Relaxed structures from a DFT study of interstitial Mo in GeO2 (P3121)

They can include metastable forms and reference structures, such as a clean host or a free molecule. Learned potentials proposed many of the starting structures, and made any amorphous part.

A periodic cell (Ge24MoO48, charge +1, atomic moments summing to 0.9 μB), relaxed in r2SCAN:
73
Lattice="-4.9875 -8.6387 0 -9.9751 0 0 0 0 -11.3487" pbc="T T T"
O -8.848 -0.544 -11.296
Ge -6.133 -1.98 -11.238
O -9.275 -4.543 -11.062
O -4.366 -4.657 -10.95
O -2.268 -0.345 -10.958
O -6.437 -0.324 -10.709
O -13.6 -7.104 -9.859
O -11.244 -2.795 -9.933
O -8.847 -7.082 -9.808
O -6.251 -2.956 -9.769
Ge -12.649 -8.56 -9.48
Ge -10.219 -4.141 -9.5
Ge -7.935 -8.559 -9.391
Ge -5.204 -4.316 -9.412
O -11.136 -5.568 -9.075
O -6.231 -5.669 -8.973
O -8.67 -1.257 -8.911
O -3.905 -1.28 -8.832
O -9.078 -3.911 -8.192
O -6.71 -8.307 -8.147
O -4.071 -3.991 -8.101
O -11.693 -8.164 -8.044
Ge -6.035 -6.773 -7.613
Ge -11 -6.612 -7.638
Ge -8.443 -2.377 -7.58
Ge -3.543 -2.409 -7.517
O -9.374 -7.02 -7.082
O -4.361 -7.012 -7.141
O -6.789 -2.669 -7.07
O -1.853 -2.687 -7.079
O -11.863 -5.85 -6.289
O -6.838 -6.139 -6.174
O -9.287 -1.83 -6.124
O -4.332 -1.768 -6.066
Ge -13.522 -6.187 -5.811
Ge -8.502 -6.397 -5.683
Ge -10.964 -2.082 -5.661
Ge -6.029 -1.961 -5.646
O -4.313 -4.67 -5.326
O -9.144 -4.822 -5.242
O -1.647 -0.516 -5.186
O -6.708 -0.397 -5.195
O -13.676 -7.176 -4.359
O -8.679 -7.454 -4.263
O -11.125 -3.113 -4.224
O -6.311 -2.997 -4.24
Ge -12.807 -8.632 -3.904
Ge -5.33 -4.417 -3.912
Ge -10.138 -4.519 -3.826
Ge -2.692 -0.191 -3.818
O -11.213 -5.856 -3.421
O -6.374 -5.765 -3.442
O -3.731 -1.501 -3.307
O -9.097 -1.06 -3.298
O -11.936 -8.357 -2.364
O -6.584 -8.38 -2.427
O -9.027 -4.399 -2.45
O -4.375 -4.171 -2.447
Ge -11.169 -6.826 -1.951
Ge -6.247 -6.672 -1.96
Ge -3.751 -2.614 -1.926
Mo -9.594 -0.737 -1.44
O -9.546 -7.117 -1.32
O -4.608 -7.055 -1.324
O -2.162 -2.945 -1.277
Ge -8.83 -3.16 -1.215
O -7.073 -2.928 -1.063
O -12.012 -5.977 -0.654
O -7.077 -6.011 -0.573
O -4.565 -1.782 -0.62
Ge -1.409 -1.837 -0.088
Ge -8.726 -6.278 -0.017
Ge -3.65 -6.202 -0.015

A periodic cell (Ge54MoO108, charge +1, atomic moments summing to 0.9 μB), relaxed in r2SCAN:
163
Lattice="7.4813 -4.3193 -11.3487 0 8.6387 -11.3487 7.4813 4.3193 11.3487" pbc="T T T"
O 8.04 2.522 -17.445
Ge 6.352 2.306 -17.011
O 5.685 3.874 -16.57
O 8.593 5.642 -15.628
O 3.793 5.619 -15.488
Ge 9.611 4.266 -15.2
Ge 7.164 -0.083 -15.137
Ge 4.744 4.179 -15.117
O 8.595 2.916 -14.715
O 11.08 7.238 -14.712
O 5.917 4.301 -13.79
O 10.614 4.606 -13.788
O 8.152 0.314 -13.723
Ge 8.779 1.9 -13.287
Ge 11.244 6.175 -13.31
Mo 5.307 7.94 -12.787
O 5.401 1.597 -12.685
Ge 6.142 5.538 -12.555
O 2.734 5.793 -12.625
O 7.9 5.783 -12.417
O 7.935 2.665 -11.925
O 10.454 6.915 -11.923
Ge 6.285 2.407 -11.412
Ge 11.265 2.403 -11.373
Ge 13.644 6.681 -11.358
Ge 3.547 6.839 -11.433
Ge 8.652 -1.859 -11.321
O 6.12 8.15 -11.346
Ge 8.863 6.703 -11.232
O 5.689 4.124 -11.049
O 8.005 -0.273 -10.897
O 10.655 3.983 -10.895
O 2.715 8.335 -10.931
O 13.043 8.265 -10.887
O 8.523 8.348 -10.685
O 3.665 5.844 -9.955
O 11.092 1.381 -9.938
O 6.122 1.528 -9.897
O 13.516 5.634 -9.938
O 8.475 -2.796 -9.832
O 8.719 5.71 -9.778
Ge 4.68 4.495 -9.522
Ge 7.294 8.728 -9.455
Ge 7.094 0.115 -9.427
Ge 9.729 4.322 -9.426
Ge 1.963 8.749 -9.395
Ge 12.113 8.663 -9.439
O 3.711 3.103 -9.077
O 8.679 2.978 -9.004
O 6.256 7.379 -8.975
O 6.045 -1.198 -8.912
O 11.117 7.308 -8.925
O 0.967 7.401 -8.87
O 5.784 4.762 -8.187
O 8.166 0.406 -8.06
O 3.163 9.037 -8.132
O 13.186 9.052 -8.097
O 10.772 4.635 -8.04
O 8.211 9.049 -7.976
Ge 3.88 2.042 -7.659
Ge 6.327 -2.344 -7.589
Ge 8.857 1.952 -7.582
Ge 1.312 6.249 -7.578
Ge 11.352 6.225 -7.551
Ge 6.392 6.314 -7.585
O 5.548 1.804 -7.151
O 3.013 6.025 -7.166
O 7.999 -2.629 -7.105
O 10.515 1.663 -7.077
O 13.035 5.979 -7.096
O 8.021 5.964 -7.038
O 10.536 10.298 -6.98
O 10.47 -1.683 -6.187
O 13.02 2.583 -6.156
O 3.033 2.677 -6.242
O 8.043 2.711 -6.208
O 5.492 6.974 -6.215
O 5.571 -1.728 -6.111
O 10.533 6.895 -6.134
Ge 6.357 2.514 -5.754
Ge 3.813 6.724 -5.754
Ge 8.807 -1.954 -5.687
Ge 1.391 2.355 -5.688
Ge 11.345 2.352 -5.675
Ge 8.857 6.668 -5.655
Ge 3.918 -2.006 -5.588
O 5.66 4.056 -5.269
O 3.137 8.277 -5.271
O 8.151 -0.383 -5.212
O 0.716 3.897 -5.179
O 10.727 3.926 -5.185
O 8.186 8.226 -5.186
O 3.249 -0.438 -5.143
O 11.117 1.295 -4.276
O 6.167 1.487 -4.337
O 8.641 5.599 -4.265
O 13.599 5.57 -4.265
O 3.596 5.68 -4.338
O 6.087 9.927 -4.333
O 1.269 1.329 -4.242
Ge 7.097 0.061 -3.892
Ge 4.653 4.367 -3.852
Ge 7.075 8.556 -3.857
Ge 2.216 -0.072 -3.776
Ge 12.134 -0.064 -3.811
Ge 9.672 4.251 -3.81
O 8.646 2.888 -3.38
O 3.597 3.028 -3.356
O 6.054 7.205 -3.374
O 5.827 -1.019 -3.286
O 13.61 2.895 -3.317
O 11.101 7.223 -3.308
O 8.636 11.595 -3.265
O 13.127 0.279 -2.388
O 3.334 0.371 -2.406
O 7.995 0.358 -2.377
O 5.631 4.642 -2.408
O 10.621 4.599 -2.36
O 8 8.925 -2.404
Ge 8.763 1.89 -1.932
Ge 13.732 1.853 -1.895
Ge 3.672 2.07 -1.897
Ge 6.269 6.218 -1.92
Ge 11.226 6.177 -1.887
Ge 8.615 10.478 -1.886
O 10.403 1.614 -1.374
O 0.439 1.653 -1.359
O 2.954 5.986 -1.4
O 7.931 5.974 -1.404
O 5.413 10.246 -1.419
O 5.308 1.639 -1.283
O 7.903 2.688 -0.611
O 12.903 2.579 -0.518
O 2.84 2.721 -0.509
O 5.452 6.939 -0.533
O 10.415 6.949 -0.526
O 7.814 11.269 -0.535
Ge 6.294 2.45 0.028
Ge 11.234 2.364 -0.004
Ge 8.742 6.716 -0.022
O 5.57 3.996 0.41
O 10.625 3.956 0.439
O 8.101 8.285 0.447
O 8.616 5.68 1.406
O 11.09 1.382 1.456
O 6.323 1.535 1.526
Ge 4.649 4.365 1.886
Ge 9.687 4.363 1.879
Ge 7.122 8.65 1.874
O 3.626 3.016 2.357
O 8.706 3.023 2.441
O 6.138 7.287 2.389
O 10.758 4.785 3.216
O 8.199 9.006 3.228
O 5.718 4.672 3.255
Ge 3.809 1.948 3.754
Ge 8.879 1.962 3.843
Ge 6.358 6.226 3.783
O 5.478 1.685 4.239
O 8.025 5.956 4.288
O 8.001 2.646 5.217
Ge 6.313 2.369 5.634
O 5.681 3.931 6.142

A periodic cell (Ge24MoO48, charge +3, atomic moments summing to 0.9 μB), relaxed in r2SCAN:
73
Lattice="-4.9875 -8.6387 0 -9.9751 0 0 0 0 -11.3487" pbc="T T T"
Ge -1.249 -2.026 -11.345
Ge -6.261 -1.851 -11.346
Ge -13.469 -6.179 -11.208
O -1.902 -0.441 -10.96
O -9.273 -4.615 -10.934
O -6.86 -0.264 -10.903
O -4.113 -4.537 -10.828
O -8.665 -7.173 -10
O -11.319 -2.976 -9.86
O -6.365 -2.921 -9.95
O -13.719 -7.141 -9.754
Ge -7.709 -8.559 -9.488
Ge -10.276 -4.351 -9.511
Ge -5.201 -4.139 -9.456
Ge -12.794 -8.609 -9.439
O -8.875 -1.323 -9.088
O -11.332 -5.681 -9.034
O -6.21 -5.512 -9.009
O -3.834 -1.097 -8.776
O -6.562 -8.197 -8.178
O -9.245 -4.007 -8.099
O -11.754 -8.359 -8.025
O -4.243 -3.79 -8.011
Ge -11.101 -6.768 -7.677
Ge -5.97 -6.626 -7.688
Ge -8.645 -2.398 -7.724
Ge -3.572 -2.255 -7.485
O -6.938 -2.607 -7.294
O -9.384 -6.917 -7.238
O -4.38 -6.809 -6.991
O -1.905 -2.497 -7.002
O -6.925 -6.086 -6.214
O -9.268 -1.665 -6.229
O -11.744 -6.158 -6.143
Ge -8.717 -5.895 -5.997
O -4.504 -1.792 -5.984
Ge -6.254 -2.205 -5.762
Ge -10.908 -1.912 -5.67
Ge -13.416 -6.198 -5.633
O -9.435 -4.423 -5.397
O -1.498 -0.245 -5.231
O -3.834 -4.605 -5.012
O -6.433 -0.68 -4.806
O -6.461 -3.48 -4.574
O -13.738 -7.421 -4.37
O -8.532 -6.834 -4.441
Mo -6.776 -7.357 -4.342
O -11.226 -2.797 -4.191
Ge -4.416 -0.732 -3.963
Ge -10.291 -4.255 -3.826
Ge -5.014 -4.15 -3.781
Ge -7.721 -0.032 -3.69
O -5.902 -5.813 -3.506
O -11.305 -5.609 -3.343
O -8.832 -1.312 -3.295
O -4.288 -2.449 -3.232
O -6.709 -7.877 -2.567
O -9.163 -4.013 -2.499
O -11.592 -8.214 -2.405
O -4.611 -4.51 -2.02
Ge -11.046 -6.602 -1.888
Ge -8.688 -2.424 -1.914
Ge -5.849 -6.457 -1.757
O -9.362 -6.863 -1.469
Ge -3.845 -2.993 -1.455
O -6.995 -2.531 -1.45
O -2.112 -2.902 -1.299
O -4.347 -7.083 -1.134
O -6.897 -5.707 -0.583
O -9.596 -1.752 -0.58
O -11.853 -5.911 -0.485
O -4.55 -1.749 -0.452
Ge -8.542 -6.142 -0.076

A periodic cell (Ge24MoO48, charge +5, atomic moments summing to 0.9 μB), relaxed in r2SCAN:
73
Lattice="-4.9875 -8.6387 0 -9.9751 0 0 0 0 -11.3487" pbc="T T T"
Ge -8.745 -6.258 -11.328
O -9.541 -4.622 -11.062
O -6.431 -0.344 -10.98
Mo -9.913 -0.26 -10.888
O -4.3 -4.716 -10.821
O -1.535 -0.071 -10.561
O -11.087 -2.828 -10.4
O -13.597 -7.532 -10.098
O -6.238 -2.875 -9.979
O -9.13 -7.003 -9.784
Ge -7.293 -0.042 -9.489
Ge -10.43 -4.15 -9.449
Ge -5.291 -4.242 -9.416
O -8.614 -1.247 -9.195
O -11.443 -5.479 -8.921
O -6.342 -5.543 -8.894
O -4.147 -0.972 -8.598
Ge -8.523 -7.985 -8.467
O -9.258 -3.86 -8.186
O -4.194 -3.857 -8.103
O -11.569 -8.151 -8.009
O -6.876 -8.036 -7.907
Ge -8.606 -2.305 -7.682
Ge -11.142 -6.506 -7.511
Ge -3.716 -2.299 -7.471
Ge -6.07 -6.522 -7.449
O -1.977 -2.448 -7.235
O -9.378 -6.881 -7.106
O -4.367 -6.793 -7.119
O -6.961 -2.567 -7.103
O -9.456 -1.52 -6.371
O -11.884 -5.908 -6.055
O -6.886 -5.903 -6.012
O -4.491 -1.889 -5.926
Ge -1.122 -1.854 -5.804
Ge -3.632 -6.114 -5.661
Ge -6.211 -1.939 -5.629
Ge -8.519 -6.278 -5.511
O -4.408 -4.602 -5.186
O -6.693 -0.305 -5.227
O -1.77 -0.346 -5.174
O -9.167 -4.708 -5.078
O -11.29 -2.997 -4.469
O -8.862 -7.455 -4.262
O -13.817 -7.174 -4.257
O -6.53 -3.055 -4.1
Ge -12.763 -8.52 -3.903
Ge -10.335 -4.288 -3.815
Ge -2.813 -0.159 -3.767
Ge -5.294 -4.407 -3.687
O -8.692 -1.357 -3.525
O -11.255 -5.681 -3.314
O -3.741 -1.562 -3.259
O -6.379 -5.699 -3.175
Ge -7.834 -2.625 -2.704
O -11.859 -8.297 -2.397
O -9.229 -3.772 -2.373
O -6.866 -8.385 -2.303
O -4.254 -4.152 -2.303
Ge -11.118 -6.779 -1.949
Ge -3.405 -2.641 -1.9
Ge -6.326 -6.805 -1.814
O -11.697 -3.196 -1.788
O -9.476 -7.016 -1.377
O -6.721 -2.762 -1.399
O -4.747 -7.311 -0.964
Ge -10.325 -3.167 -0.706
O -9.38 -1.642 -0.734
O -11.981 -5.994 -0.597
O -4.107 -1.905 -0.451
O -7.064 -6.038 -0.398
Ge -5.822 -1.963 -0.085
Ge -3.618 -6.192 -0.016

A periodic cell (Ge54MoO108, charge +5, atomic moments summing to 0.9 μB), relaxed in r2SCAN:
163
Lattice="7.4813 -4.3193 -11.3487 0 8.6387 -11.3487 7.4813 4.3193 11.3487" pbc="T T T"
O 7.951 2.748 -17.676
Ge 6.324 2.378 -17.082
O 5.608 3.931 -16.564
O 6.149 1.351 -15.654
O 8.682 5.59 -15.62
Ge 7.172 0.005 -15.13
Ge 9.709 4.236 -15.146
Ge 4.804 4.199 -15.037
O 8.644 2.896 -14.716
O 6.205 7.229 -14.662
O 11.313 7.104 -14.607
O 8.162 0.311 -13.703
O 10.712 4.507 -13.723
O 5.872 4.634 -13.731
Ge 8.826 1.896 -13.269
Ge 6.568 6.206 -13.274
Ge 11.489 6.002 -13.229
O 8.237 5.981 -12.804
O 5.478 1.673 -12.739
O 3.233 5.814 -12.734
O 7.739 -2.957 -12.281
O 8.007 2.606 -11.872
O 5.739 6.889 -11.86
O 10.773 6.761 -11.804
Ge 11.292 2.319 -11.383
Ge 6.34 2.39 -11.369
Ge 4.085 6.626 -11.39
Ge 9.056 6.654 -11.38
Ge 8.891 -1.845 -11.34
O 3.391 8.217 -10.964
O 10.721 3.901 -10.892
O 5.682 3.95 -10.894
O 8.413 8.233 -10.904
Mo 0.078 8.398 -10.89
O 8.157 -0.389 -10.809
O 13.435 8.545 -10.592
O 6.123 1.343 -9.954
O 11.103 1.276 -9.968
O 8.735 5.648 -9.963
O 3.747 5.678 -9.953
Ge 7.32 8.555 -9.558
Ge 9.721 4.276 -9.486
Ge 7.155 0.056 -9.389
Ge 4.755 4.307 -9.434
Ge 2.654 8.596 -9.421
O 1.283 7.428 -9.159
O 8.678 2.97 -8.95
O 6.258 7.272 -9
O 6.174 -1.319 -8.87
O 3.661 3.027 -8.936
O 10.913 7.525 -8.668
Ge 11.463 9.164 -8.516
O 5.79 4.668 -8.055
O 10.788 4.675 -8.128
O 8.32 9.024 -8.148
O 8.239 0.356 -8.047
O 3.442 8.998 -7.953
O 13.111 9.14 -7.927
Ge 1.341 6.327 -7.66
Ge 3.861 1.945 -7.555
Ge 6.427 6.237 -7.576
Ge 8.886 1.92 -7.547
Ge 11.272 6.222 -7.494
Ge 6.434 -2.31 -7.436
O 13.009 6.064 -7.18
O 3.021 6.153 -7.219
O 8.113 -2.614 -7.068
O 5.523 1.62 -7.083
O 10.542 10.213 -7.122
O 10.548 1.632 -7.049
O 8.099 6.085 -7.049
O 3.01 2.608 -6.152
O 5.556 6.94 -6.204
O 10.624 -1.707 -6.107
O 8.046 2.581 -6.146
O 12.994 2.586 -6.1
O 5.537 -1.774 -5.997
O 10.578 6.783 -5.969
Ge 6.372 2.324 -5.692
Ge 1.315 2.429 -5.725
Ge 3.872 6.712 -5.75
Ge 3.851 -1.977 -5.634
Ge 8.946 -1.961 -5.628
Ge 11.323 2.293 -5.609
Ge 8.868 6.635 -5.565
O 3.24 -0.393 -5.284
O 5.717 3.897 -5.26
O 8.25 -0.41 -5.191
O 0.663 3.979 -5.214
O 3.231 8.258 -5.222
O 10.688 3.866 -5.142
O 8.385 8.252 -4.993
O 3.629 5.591 -4.407
O 1.122 1.349 -4.316
O 6.143 1.253 -4.298
O 6.203 9.931 -4.334
O 11.162 1.219 -4.207
O 8.587 5.55 -4.213
O 11.029 9.897 -4.13
Ge 2.24 0.087 -3.896
Ge 4.665 4.265 -3.904
Ge 7.221 -0.042 -3.799
Ge 9.657 4.224 -3.757
Ge 7.148 8.581 -3.782
Ge 12.212 -0.105 -3.727
O 3.644 2.917 -3.396
O 8.828 11.566 -3.449
O 8.651 2.871 -3.291
O 6.137 7.26 -3.296
O 13.691 2.937 -3.225
O 11.071 7.381 -3.158
Ge 9.65 10.218 -2.732
O 5.637 4.588 -2.456
O 8.193 0.279 -2.36
O 3.175 0.358 -2.429
O 10.671 4.646 -2.363
O 13.151 0.308 -2.268
O 8.222 9.144 -2.341
Ge 3.903 1.911 -1.984
Ge 8.824 1.844 -1.872
Ge 6.261 6.127 -1.934
Ge 13.638 1.92 -1.808
Ge 11.277 6.199 -1.833
O 5.706 9.803 -1.675
O 7.964 5.974 -1.484
O 5.512 1.61 -1.391
O 3.007 5.924 -1.432
O 10.487 1.637 -1.31
O 8.044 11.289 -0.678
O 2.993 2.645 -0.63
Ge 7.081 9.766 -0.615
O 8.011 2.6 -0.497
O 5.502 6.856 -0.519
O 10.418 6.983 -0.491
O 12.887 2.632 -0.385
Ge 8.746 6.683 -0.097
Ge 6.351 2.336 -0.008
Ge 11.182 2.472 0.071
O 7.927 8.297 0.298
O 5.686 3.895 0.46
O 10.555 4.069 0.456
O 6.376 10.057 1.056
O 1.371 1.134 1.285
O 6.223 1.228 1.361
O 8.557 5.823 1.421
O 10.898 1.529 1.549
Ge 4.694 4.296 1.862
Ge 9.602 4.468 1.892
Ge 7.041 8.694 1.952
O 3.686 2.915 2.355
O 8.546 3.138 2.393
O 6.043 7.364 2.425
O 8.246 9.07 3.161
O 5.692 4.686 3.267
O 10.654 4.718 3.277
Ge 8.757 1.995 3.69
Ge 3.998 2.004 3.836
Ge 6.277 6.25 3.808
O 5.696 1.834 4.229
O 7.983 6.066 4.214
O 8.168 2.584 5.23
Ge 6.46 2.433 5.702
O 5.845 3.974 6.26

A periodic cell (Ge24MoO48, charge +5, atomic moments summing to 0.9 μB), relaxed in r2SCAN:
73
Lattice="-4.9875 -8.6387 0 -9.9751 0 0 0 0 -11.3487" pbc="T T T"
Ge -3.862 -6.343 -11.307
Ge -6.015 -1.784 -11.25
Mo -10.459 -6.62 -10.857
O -9.622 -4.977 -10.873
O -4.331 -4.729 -10.857
O -1.936 -0.431 -10.914
O -6.514 -0.137 -10.652
O -8.736 -7.58 -10.257
O -13.974 -7.453 -9.959
O -11.32 -2.927 -9.91
O -6.295 -2.907 -9.93
Ge -5.328 -4.293 -9.427
Ge -7.846 -0.037 -9.399
Ge -10.23 -4.181 -9.342
Ge -2.823 -0.166 -9.27
O -10.971 -5.876 -9.019
O -6.4 -5.615 -8.962
O -8.759 -1.475 -9.029
O -3.911 -1.427 -8.864
O -6.707 -8.286 -8.055
O -11.869 -8.293 -7.975
O -9.214 -3.972 -7.963
O -4.247 -4.032 -8.048
Ge -6.122 -6.673 -7.58
Ge -8.551 -2.374 -7.511
Ge -11.175 -6.807 -7.399
Ge -3.682 -2.49 -7.43
O -4.451 -6.882 -7.1
O -6.882 -2.615 -7.057
O -1.957 -2.598 -7.069
O -9.498 -7.049 -6.923
O -11.984 -5.825 -6.217
O -9.412 -1.625 -6.168
O -6.951 -6.132 -6.106
O -4.43 -1.663 -6.062
Ge -8.626 -6.178 -5.667
Ge -3.698 -6.09 -5.715
Ge -1.105 -1.899 -5.695
Ge -6.144 -1.817 -5.664
O -4.308 -4.5 -5.263
O -6.799 -0.214 -5.312
O -9.138 -4.605 -5.146
O -1.738 -0.306 -5.142
O -13.801 -7.119 -4.276
O -11.252 -2.887 -4.238
O -6.388 -2.81 -4.214
O -8.882 -7.336 -4.119
Ge -12.791 -8.507 -3.889
Ge -5.333 -4.163 -3.869
Ge -2.768 -0.144 -3.772
Ge -10.106 -4.114 -3.738
O -6.33 -5.591 -3.453
O -10.995 -5.56 -3.21
O -3.892 -1.308 -3.164
O -8.861 -1.094 -3.224
Ge -10.266 -7.089 -2.878
O -11.525 -8.249 -2.643
O -4.398 -3.979 -2.362
O -9.076 -3.776 -2.36
O -6.94 -8.125 -2.252
Ge -5.872 -6.558 -2.098
Ge -8.513 -2.186 -1.879
Ge -3.676 -2.482 -1.831
O -4.257 -6.969 -1.558
O -1.96 -2.673 -1.443
O -6.845 -2.284 -1.359
O -9.434 -7.214 -1.251
O -6.74 -6.282 -0.55
Ge -7.788 -7.696 -0.536
O -9.429 -1.617 -0.448
O -4.33 -1.608 -0.423
O -12.008 -6.265 -0.226
Ge -11.077 -2.018 -0.066

A periodic cell (Ge54MoO108, charge +5, atomic moments summing to 0.9 μB), relaxed in r2SCAN:
163
Lattice="7.4813 -4.3193 -11.3487 0 8.6387 -11.3487 7.4813 4.3193 11.3487" pbc="T T T"
O 8.003 2.664 -17.553
Ge 6.332 2.416 -17.046
O 5.704 3.988 -16.553
O 6.152 1.377 -15.629
O 3.643 5.672 -15.628
O 8.679 5.735 -15.631
Ge 4.639 4.286 -15.185
Ge 7.194 0.049 -15.149
Ge 9.686 4.367 -15.119
O 11.144 7.348 -14.695
O 8.645 3.038 -14.642
O 6.107 7.374 -14.538
O 8.201 0.383 -13.737
O 5.613 4.649 -13.731
O 10.702 4.736 -13.722
Ge 8.826 1.954 -13.255
Ge 11.403 6.297 -13.298
Ge 6.283 6.16 -13.227
O 8.001 6.022 -12.853
O 5.538 1.682 -12.763
O 3.088 6.252 -12.723
O 10.504 7.021 -11.928
O 8.021 2.639 -11.836
O 5.594 7.031 -11.836
Ge 8.896 6.574 -11.452
Ge 6.342 2.402 -11.367
Ge 11.296 2.44 -11.374
Ge 8.558 -2.046 -11.311
Ge 3.921 6.791 -11.284
O 8.036 8.183 -10.955
O 5.732 3.986 -10.867
O 10.626 3.98 -10.863
O 13.211 8.279 -10.868
O 8.242 -0.416 -10.803
O 3.459 8.448 -10.667
O 11.089 1.339 -9.958
O 13.641 5.643 -9.954
O 8.635 5.702 -9.963
O 8.556 -3.109 -9.916
O 6.16 1.357 -9.947
O 3.727 5.712 -9.917
Ge 4.706 4.304 -9.467
Ge 12.188 8.608 -9.467
Ge 7.172 0.023 -9.438
Ge 9.658 4.336 -9.424
Ge 2.155 8.569 -9.383
Ge 7.172 8.465 -9.308
O 6.133 -1.325 -8.982
O 3.653 2.98 -8.996
O 1.229 7.154 -9.02
O 11.129 7.286 -9.007
O 8.584 3.036 -8.914
O 6.075 7.209 -8.89
O 8.22 0.357 -8.056
O 8.273 8.994 -8.101
O 13.188 8.997 -8.062
O 5.692 4.584 -8.012
O 10.678 4.695 -8.046
O 3.153 8.976 -7.982
Ge 6.319 -2.39 -7.578
Ge 3.809 1.914 -7.598
Ge 8.844 1.929 -7.564
Ge 11.33 6.263 -7.575
Ge 6.29 6.136 -7.458
Ge 1.334 6.166 -7.536
O 8.017 -2.579 -7.115
O 10.524 1.703 -7.104
O 8.003 6.049 -7.095
O 12.999 6.021 -7.091
O 5.569 10.249 -7.064
O 5.472 1.617 -7.014
O 3.014 5.986 -7.04
O 10.486 -1.546 -6.29
O 3.068 2.629 -6.162
O 13.032 2.622 -6.175
O 10.502 6.996 -6.195
O 5.55 -1.702 -6.141
O 8.011 2.501 -6.092
O 5.487 6.907 -6.101
Ge 6.307 2.471 -5.754
Ge 3.857 -1.967 -5.721
Ge 8.847 -1.916 -5.725
Ge 1.379 2.448 -5.675
Ge 11.352 2.425 -5.712
Ge 8.832 6.775 -5.702
Ge 3.791 6.736 -5.649
O 3.178 -0.387 -5.323
O 10.722 4.008 -5.274
O 8.268 -0.312 -5.151
O 0.742 4.011 -5.197
O 5.811 4.02 -5.152
O 3.203 8.332 -5.192
O 8.175 8.331 -5.216
O 1.235 1.4 -4.256
O 11.141 1.359 -4.313
O 8.621 5.697 -4.316
O 6.098 1.296 -4.153
O 3.635 5.682 -4.229
O 6.205 10.039 -4.232
Ge 2.191 -0.024 -3.906
Ge 12.202 0.017 -3.872
Ge 9.737 4.427 -3.881
Ge 7.262 -0.109 -3.769
Ge 4.794 4.469 -3.759
Ge 7.253 8.701 -3.751
O 8.725 3.025 -3.394
O 3.932 2.99 -3.255
O 13.632 3.022 -3.342
O 11.111 7.264 -3.332
O 8.625 11.705 -3.256
O 6.176 7.412 -3.228
Ge 4.696 1.474 -2.933
O 3.47 0.285 -2.669
O 13.252 0.346 -2.492
O 10.674 4.684 -2.408
O 5.811 4.764 -2.371
O 8.331 9.053 -2.392
O 8.077 0.531 -2.252
Ge 13.845 1.918 -1.998
Ge 9.182 2.129 -1.992
Ge 11.347 6.244 -1.901
Ge 8.872 10.637 -1.866
Ge 6.405 6.341 -1.849
O 0.573 1.647 -1.494
O 10.79 1.713 -1.511
O 3.019 6.012 -1.402
O 8.074 6.072 -1.395
O 5.568 10.359 -1.413
O 5.535 1.383 -1.295
Ge 7.188 0.928 -0.571
O 8.19 2.372 -0.528
O 13.172 2.567 -0.482
O 10.578 6.968 -0.487
O 8.057 11.309 -0.454
O 5.525 6.896 -0.41
O 2.936 2.317 -0.284
Ge 11.496 2.378 0.016
Ge 8.906 6.749 0.008
Ge 6.377 11.034 0.011
Mo 4.485 1.994 0.439
O 5.349 3.615 0.399
O 10.727 3.908 0.413
O 8.247 8.305 0.493
O 6.215 1.036 1.055
O 11.139 1.287 1.344
O 8.685 5.638 1.366
Ge 9.723 4.299 1.826
Ge 4.76 4.475 1.91
Ge 7.196 8.627 1.874
O 4.008 2.763 2.265
O 8.665 2.97 2.316
O 6.173 7.265 2.344
O 10.73 4.654 3.234
O 5.816 4.681 3.256
O 8.173 8.932 3.319
Ge 8.899 1.961 3.734
Ge 6.415 6.292 3.791
Ge 3.885 1.832 3.886
O 10.557 1.652 4.206
O 8.067 6.009 4.289
O 8.057 2.62 5.138
Ge 6.403 2.383 5.676
O 5.671 3.942 6.037

A periodic cell (Ge24MoO48, charge +5, atomic moments summing to 0.9 μB), relaxed in r2SCAN:
73
Lattice="-4.9875 -8.6387 0 -9.9751 0 0 0 0 -11.3487" pbc="T T T"
O -6.774 -0.568 -10.854
O -4.135 -4.81 -10.762
O -1.65 -0.567 -10.787
O -9.029 -4.74 -10.719
Ge -8.478 -0.655 -10.407
O -13.987 -7.648 -10.18
O -11.404 -3.255 -10.085
O -6.3 -3.092 -9.981
O -8.689 -7.425 -9.905
Ge -10.274 -4.453 -9.549
Ge -5.24 -4.386 -9.463
Ge -2.485 -0.064 -9.363
O -9.067 -1.726 -9.149
O -6.281 -5.7 -8.922
O -10.885 -5.914 -8.647
O -3.935 -0.879 -8.583
Mo -10.193 -7.852 -8.47
O -11.625 -8.598 -8.165
O -4.228 -3.86 -8.106
O -6.523 -8.295 -7.964
O -9.645 -3.962 -7.851
Ge -5.912 -6.688 -7.518
Ge -8.732 -2.333 -7.537
Ge -3.801 -2.351 -7.378
O -4.222 -6.763 -7.083
O -2.071 -2.417 -7.097
O -7.092 -2.642 -7.044
O -9.529 -6.933 -6.84
Ge -10.473 -5.312 -6.836
O -6.875 -6.017 -6.164
O -9.532 -1.548 -6.203
O -4.675 -1.623 -6.064
O -11.968 -5.271 -6.007
Ge -1.225 -1.761 -5.682
Ge -3.592 -5.949 -5.644
Ge -6.348 -1.932 -5.569
Ge -8.348 -6.475 -5.402
O -9.409 -4.939 -5.283
O -4.501 -4.5 -5.228
O -6.92 -0.309 -5.231
O -1.925 -0.257 -5.109
O -11.267 -2.933 -4.357
O -13.695 -7.014 -4.253
O -6.578 -2.994 -4.175
O -8.83 -7.367 -4.013
Ge -12.766 -8.426 -3.78
Ge -10.314 -4.255 -3.742
Ge -5.445 -4.298 -3.745
Ge -2.797 -0.112 -3.562
O -6.424 -5.715 -3.306
O -3.845 -1.461 -3.223
O -8.869 -1.087 -3.23
O -11.291 -5.557 -3.134
O -9.155 -3.856 -2.483
O -11.685 -8.228 -2.394
O -4.383 -4.066 -2.341
O -6.699 -8.372 -2.238
Ge -8.456 -2.304 -2.058
Ge -6.038 -6.763 -1.926
Ge -3.609 -2.568 -1.876
Ge -11.056 -6.7 -1.801
O -4.332 -6.943 -1.532
O -6.86 -2.676 -1.462
O -1.865 -2.74 -1.532
O -9.375 -6.973 -1.32
O -6.771 -6.158 -0.406
O -4.293 -1.873 -0.383
O -9.345 -1.699 -0.442
O -11.844 -6.175 -0.291
Ge -11.108 -2.127 -0.078
Ge -13.593 -6.36 -0.027
Ge -8.455 -6.288 -0.011
Ge -6 -2.09 -0.042
